Relaxed structures: Mg2Cd2Se3Te

One point defect at a time was put into Mg2Cd2Se3Te: Se vacancy (next to 3 Cd and 1 Mg); Cd interstitial. The perfect cell has 32 atoms. Its lattice was held, and the atoms relaxed.

Mg2Cd2Se3Te (Cm), relaxed in HSE06:
{"group": "Cm", "cell": {"a": 14.472, "b": 4.369, "c": 7.522, "beta": 100.36}, "sites": [["Cd", "2a", 0.0042, 0, 0.0046], ["Cd", "2a", 0.2547, 0, 0.7625], ["Mg", "2a", 0.2538, 0.5, 0.2347], ["Mg", "2a", 0.4868, 0, 0.4951], ["Se", "2a", 0.192, 0, 0.0725], ["Se", "2a", 0.4345, 0.5, 0.3139], ["Se", "2a", 0.4418, 0, 0.8143], ["Te", "2a", 0.1822, 0.5, 0.5523]]}

Mg2Cd2Se3Te (Cm), relaxed in PBEsol:
{"group": "Cm", "cell": {"a": 14.36, "b": 4.349, "c": 7.462, "beta": 100.36}, "sites": [["Cd", "2a", 0.0038, 0, 0.0043], ["Cd", "2a", 0.2548, 0, 0.7626], ["Mg", "2a", 0.2538, 0.5, 0.2328], ["Mg", "2a", 0.4867, 0, 0.4958], ["Se", "2a", 0.1911, 0, 0.0711], ["Se", "2a", 0.4353, 0.5, 0.3133], ["Se", "2a", 0.4416, 0, 0.8167], ["Te", "2a", 0.1831, 0.5, 0.5534]]}

A neutral Se vacancy (next to 3 Cd and 1 Mg) in Mg2Cd2Se3Te (Cm), 32-atom cell, relaxed in HSE06:
31
Lattice="-5.9022 -2.1845 -7.3853 -7.2362 6.5535 0.0178 8.5701 2.1845 -7.4208" pbc="T T T"
Se -3.956 4.368 -13.47
Cd -1.297 4.334 -13.099
Te -0.523 2.155 -11.533
Mg 2.231 2.19 -11.069
Mg -5.114 4.307 -11.137
Se -4.532 6.487 -9.772
Se -4.486 2.186 -9.733
Se 2.751 4.327 -9.59
Mg -1.947 2.13 -9.153
Mg -9.188 4.378 -9.161
Mg -2.018 6.52 -9.172
Se 5.903 2.19 -7.979
Se -1.164 -0.065 -7.919
Se -8.389 2.265 -7.883
Se -1.409 4.341 -7.924
Cd -5.967 -2.048 -7.316
Cd -5.691 2.652 -7.302
Cd 1.2 4.242 -7.321
Cd -5.722 6.105 -7.323
Se -5.26 0.19 -6.015
Se 1.901 1.995 -6.034
Cd -3.371 4.379 -5.976
Cd -2.601 0.073 -5.676
Cd 4.551 2.136 -5.659
Te -2.032 6.363 -4.26
Te -2.045 2.385 -4.235
Te -9.112 4.382 -4.122
Mg 0.735 2.232 -3.713
Mg -6.614 4.38 -3.045
Se -5.864 6.656 -2.234
Mg -3.235 2.255 -1.723

A neutral Se vacancy (next to 3 Cd and 1 Mg) in Mg2Cd2Se3Te (Cm), 32-atom cell, relaxed in PBEsol:
31
Lattice="-5.8561 -2.1743 -7.3258 -7.1799 6.5228 0.0179 8.5037 2.1743 -7.3616" pbc="T T T"
Se -3.92 4.348 -13.383
Cd -1.287 4.315 -13.003
Te -0.525 2.147 -11.451
Mg -5.081 4.28 -11.055
Mg 2.226 2.175 -10.982
Se -4.518 6.444 -9.679
Se -4.458 2.177 -9.635
Se 2.729 4.302 -9.499
Mg -1.921 2.111 -9.058
Mg -9.109 4.364 -9.081
Mg -2.006 6.482 -9.086
Se 5.863 2.178 -7.906
Se -1.111 -0.071 -7.833
Se -8.285 2.265 -7.804
Se -1.406 4.317 -7.828
Cd -5.917 -2.038 -7.262
Cd 1.19 4.221 -7.263
Cd -5.624 2.666 -7.222
Cd -5.646 6.035 -7.231
Se -5.212 0.198 -5.99
Se 1.888 1.976 -6.006
Cd -3.407 4.361 -5.949
Cd -2.579 0.074 -5.635
Cd 4.511 2.126 -5.61
Te -2.042 6.31 -4.257
Te -2.064 2.4 -4.232
Te -9.057 4.362 -4.103
Mg 0.715 2.234 -3.695
Mg -6.546 4.362 -3.048
Se -5.823 6.642 -2.215
Mg -3.197 2.253 -1.694

A neutral Se vacancy (next to 3 Cd and 1 Mg) in Mg2Cd2Se3Te (Cm), 32-atom cell, relaxed in r2SCAN:
31
Lattice="-5.8951 -2.1827 -7.3702 -7.2311 6.5482 0.0207 8.5671 2.1827 -7.4116" pbc="T T T"
Se -3.953 4.365 -13.451
Cd -1.294 4.33 -13.09
Te -0.518 2.155 -11.518
Mg -5.103 4.303 -11.116
Mg 2.237 2.187 -11.045
Se -4.478 2.184 -9.709
Se -4.529 6.479 -9.749
Se 2.756 4.323 -9.567
Mg -2.014 6.513 -9.161
Mg -1.939 2.123 -9.134
Mg -9.175 4.376 -9.141
Se 5.901 2.187 -7.976
Se -1.141 -0.067 -7.91
Se -8.366 2.266 -7.87
Se -1.414 4.337 -7.909
Cd -5.964 -2.036 -7.294
Cd -5.67 2.688 -7.271
Cd 1.194 4.23 -7.304
Cd -5.697 6.05 -7.284
Se -5.258 0.204 -6.003
Se 1.893 1.979 -6.028
Cd -3.386 4.377 -5.97
Cd -2.598 0.072 -5.681
Cd 4.541 2.138 -5.661
Te -2.032 6.359 -4.262
Te -2.047 2.384 -4.235
Te -9.099 4.379 -4.121
Mg 0.736 2.231 -3.704
Mg -6.61 4.378 -3.019
Se -5.855 6.656 -2.222
Mg -3.229 2.256 -1.715

A neutral Cd interstitial in Mg2Cd2Se3Te (Cm), 32-atom cell, relaxed in HSE06:
33
Lattice="-5.9022 -2.1845 -7.3853 -7.2362 6.5535 0.0178 8.5701 2.1845 -7.4208" pbc="T T T"
Se -3.974 4.403 -13.364
Cd -1.341 4.346 -13.049
Te -0.562 2.236 -11.414
Mg 2.147 2.195 -10.975
Mg -5.095 4.387 -11.04
Se -4.566 2.205 -9.749
Se 2.732 4.383 -9.738
Se -4.546 6.549 -9.679
Mg -2.084 2.222 -9.114
Mg -9.286 4.367 -9.1
Mg -2.041 6.546 -9.094
Se -1.509 0.023 -7.966
Se 5.905 2.172 -7.961
Se -1.276 4.381 -7.953
Se -8.592 2.186 -7.912
Cd -5.964 2.121 -7.478
Cd 1.345 4.459 -7.448
Cd -5.801 6.544 -7.357
Cd 1.279 8.68 -7.449
Se 2.098 2.36 -6.068
Se -5.123 4.162 -6.073
Se -5.538 -0.046 -5.982
Cd -2.991 0.017 -5.708
Cd -2.536 4.34 -5.651
Cd 4.685 2.253 -5.625
Cd -0.135 -0.008 -5.156
Te -9.21 4.365 -4.064
Te -1.923 6.559 -4.076
Te -1.905 2.165 -4.034
Mg 0.99 2.213 -3.688
Mg -6.289 4.303 -3.721
Se -5.873 6.511 -2.267
Mg -3.36 2.179 -1.68

A neutral Cd interstitial in Mg2Cd2Se3Te (Cm), 32-atom cell, relaxed in PBEsol:
33
Lattice="-5.8561 -2.1743 -7.3258 -7.1799 6.5228 0.0179 8.5037 2.1743 -7.3616" pbc="T T T"
Se -3.934 4.358 -13.27
Cd -1.328 4.319 -12.943
Te -0.571 2.2 -11.348
Mg -5.059 4.348 -10.963
Mg 2.137 2.189 -10.914
Se -4.527 2.184 -9.664
Se 2.697 4.359 -9.658
Se -4.507 6.515 -9.642
Mg -2.054 2.214 -9.032
Mg -9.193 4.341 -8.996
Mg -2.026 6.513 -9.006
Se -1.423 0.028 -7.877
Se 5.879 2.16 -7.888
Se -1.264 4.359 -7.872
Se -8.5 2.168 -7.831
Cd 1.357 0.011 -7.412
Cd -5.896 2.122 -7.407
Cd 1.333 4.424 -7.389
Cd 1.281 8.641 -7.35
Se 2.038 2.294 -6.058
Se -5.146 4.222 -6.066
Se -5.445 -0.029 -5.953
Cd -2.912 0.017 -5.615
Cd 4.612 2.223 -5.602
Cd -2.573 4.34 -5.617
Cd -0.08 -0.004 -5.075
Te -1.928 6.529 -4.052
Te -1.918 2.19 -4.013
Te -9.139 4.328 -4.03
Mg -6.245 4.3 -3.665
Mg 0.965 2.19 -3.648
Se -5.82 6.49 -2.204
Mg -3.339 2.169 -1.649

A neutral Cd interstitial in Mg2Cd2Se3Te (Cm), 32-atom cell, relaxed in r2SCAN:
33
Lattice="-5.8951 -2.1827 -7.3702 -7.2311 6.5482 0.0207 8.5671 2.1827 -7.4116" pbc="T T T"
Se -3.974 4.393 -13.335
Cd -1.343 4.333 -13.028
Te -0.556 2.228 -11.393
Mg 2.155 2.194 -10.955
Mg -5.086 4.378 -11.011
Se -4.551 2.189 -9.739
Se 2.735 4.388 -9.733
Se -4.54 6.542 -9.662
Mg -2.076 2.219 -9.093
Mg -9.265 4.362 -9.064
Mg -2.041 6.542 -9.075
Se 5.906 2.171 -7.956
Se -1.482 0.027 -7.945
Se -8.579 2.18 -7.891
Se -1.277 4.379 -7.941
Cd -5.95 2.11 -7.472
Cd 1.343 4.459 -7.45
Cd 1.282 8.673 -7.428
Cd -5.808 6.543 -7.344
Se 2.094 2.357 -6.072
Se -5.128 4.164 -6.075
Se -5.526 -0.045 -5.966
Cd -2.977 0.02 -5.685
Cd 4.681 2.25 -5.625
Cd -2.542 4.349 -5.644
Cd -0.132 -0.008 -5.14
Te -9.205 4.353 -4.053
Te -1.923 6.558 -4.063
Te -1.907 2.177 -4.026
Mg 0.988 2.193 -3.69
Mg -6.285 4.319 -3.715
Se -5.853 6.509 -2.242
Mg -3.361 2.18 -1.672
